Relaxed structures: Ti3Nb2Ru5

In Ti3Nb2Ru5, a fraction x of the Nb atoms was replaced by Ta. Every composition used one cell of 10 atoms with 2 of these sites, and the atoms and the lattice relaxed.

Ti3Nb2Ru5 (P2/m), relaxed in BLYP (SIESTA):
{"group": "P2/m", "cell": {"a": 7.052, "b": 3.123, "c": 7.185, "beta": 91.48}, "sites": [["Nb", "2m", 0.1896, 0, 0.0953], ["Ru", "1e", 0.5, 0.5, 0], ["Ru", "2n", 0.1133, 0.5, 0.7787], ["Ru", "2n", 0.3011, 0.5, 0.4008], ["Ti", "1c", 0, 0, 0.5], ["Ti", "2m", 0.409, 0, 0.6986]]}

Ti3TaNbRu5 (Pm), relaxed in PBEsol (Quantum ESPRESSO):
{"group": "Pm", "cell": {"a": 6.886, "b": 3.079, "c": 6.909, "beta": 90.29}, "sites": [["Nb", "1a", 0.8018, 0, 0.8986], ["Ru", "1b", 0.1068, 0.5, 0.7914], ["Ru", "1b", 0.3008, 0.5, 0.4024], ["Ru", "1b", 0.4984, 0.5, 0.0017], ["Ru", "1b", 0.6984, 0.5, 0.5954], ["Ru", "1b", 0.8956, 0.5, 0.209], ["Ta", "1a", 0.1967, 0, 0.1003], ["Ti", "1a", 0.4045, 0, 0.6985], ["Ti", "1a", 0.5973, 0, 0.3016], ["Ti", "1a", 0.9997, 0, 0.501]]}

Ti3TaNbRu5 (Pm), relaxed in BLYP (SIESTA):
{"group": "Pm", "cell": {"a": 7.056, "b": 3.136, "c": 7.141, "beta": 90.93}, "sites": [["Nb", "1a", 0.805, 0, 0.9012], ["Ru", "1b", 0.1107, 0.5, 0.7852], ["Ru", "1b", 0.3008, 0.5, 0.3999], ["Ru", "1b", 0.4975, 0.5, 0.003], ["Ru", "1b", 0.6981, 0.5, 0.5969], ["Ru", "1b", 0.8927, 0.5, 0.215], ["Ta", "1a", 0.1932, 0, 0.0976], ["Ti", "1a", 0.0001, 0, 0.5009], ["Ti", "1a", 0.4069, 0, 0.6986], ["Ti", "1a", 0.595, 0, 0.3019]]}

Ti3Ta2Ru5 (P2/m), relaxed in PBEsol (Quantum ESPRESSO):
{"group": "P2/m", "cell": {"a": 6.889, "b": 3.087, "c": 6.891, "beta": 90.1}, "sites": [["Ru", "1e", 0.5, 0.5, 0], ["Ru", "2n", 0.1038, 0.5, 0.7946], ["Ru", "2n", 0.301, 0.5, 0.4033], ["Ta", "2m", 0.1993, 0, 0.1021], ["Ti", "1c", 0, 0, 0.5], ["Ti", "2m", 0.4023, 0, 0.6977]]}

Ti3Ta2Ru5 (P2/m), relaxed in BLYP (SIESTA):
{"group": "P2/m", "cell": {"a": 7.063, "b": 3.164, "c": 7.068, "beta": 90.13}, "sites": [["Ru", "1e", 0.5, 0.5, 0], ["Ru", "2n", 0.1034, 0.5, 0.795], ["Ru", "2n", 0.301, 0.5, 0.4025], ["Ta", "2m", 0.1995, 0, 0.102], ["Ti", "1c", 0, 0, 0.5], ["Ti", "2m", 0.4021, 0, 0.6974]]}
